TaZrSi (Fmmm)

TaZrSi was derived from TaNbSi (Fmmm) by replacing Nb by Zr.

Method
The DFT code relaxed the cell in r2SCAN, with the DFT code's soft PAW datasets, plane waves to 500 eV, Gaussian smearing of 0.1 eV. A copy was also relaxed with the hybrid HSE06.

Computing times, on virtual CPUs of a shared AMD EPYC server
Method | k-points | One run
r2SCAN | 10×10×10 | 64 s on 1 CPU
r2SCAN+SOC | 10×10×10 | 71 s on 2 CPUs
HSE06 | 8×8×8 | 36 s on 6 CPUs
HISS | 8×8×8 | 37 s on 6 CPUs
One run is the wall time to compute the 6-atom cell from scratch, at fixed geometry with those k-points, plus any analysis of its bands, orbitals and charges, which differs between methods.

The plasma energy is the unscreened one, from the bands' slopes on the Fermi surface, which was sampled on a fine grid of its own, and not on the k-mesh. It is not the plasmon's energy, which is shifted by transitions between bands. Among metals that have been measured, Drude fits to optical data mostly come within 10% of such values for simple and noble metals. They are up to about 40% lower for transition metals and their compounds, and lower still for strongly correlated ones. The mean over directions is a root mean square. Spin-orbit coupling can matter with Ta: in tests on metals with 5d elements, it lowered the plasma energy by 5% typically and 17% at most. The resistivity is only the part that phonons cause in a perfect, ordered crystal, by the Boltzmann equation with harmonic phonons and no thermal expansion. In tests, half of 74 compounds measured 1.1 to 2 times r2SCAN's value, or 1.2 to 2.1 times PBEsol's, in part from their defects. A quarter measured more, carbides often several times as much, and a few about a third less than was computed. Spin-orbit coupling is left out, and can matter with Ta: in tests with Ta, W, Re, Ir and Pt, leaving it out put the resistivity 4 to 36% low. The mean over directions is the inverse of the mean conductivity, and is near a polycrystal's value. HSE06 tends to make a metal's bands too wide and its moments too large, so a GGA is often nearer to measurement.

Structure
The crystal is orthorhombic, Fmmm (No. 69), with a = 5.181 Å, b = 8.793 Å, c = 9.161 Å. Its sites are Si 8f (1/4, 1/4, 1/4); Zr 8h (0, 0.340, 0); Ta 8i (0, 0, 0.159).

Properties
Formation energy (eV/atom): r2SCAN gives −0.713, HSE06 gives −0.769
Volume per atom (Å³): r2SCAN gives 17.39, HSE06 gives 17.33
Resistivity from phonons at 300 K (mean over directions), in μΩ cm: r2SCAN gives 26.9
Drude plasma energy (mean over directions), in eV: r2SCAN gives 4.02

It has no band gap in r2SCAN, and the states at the Fermi level are mainly Ta d and Zr d. It has none in HSE06 or HISS either.

Stability
At 0 K, r2SCAN finds no imaginary vibration in a supercell of 48 atoms.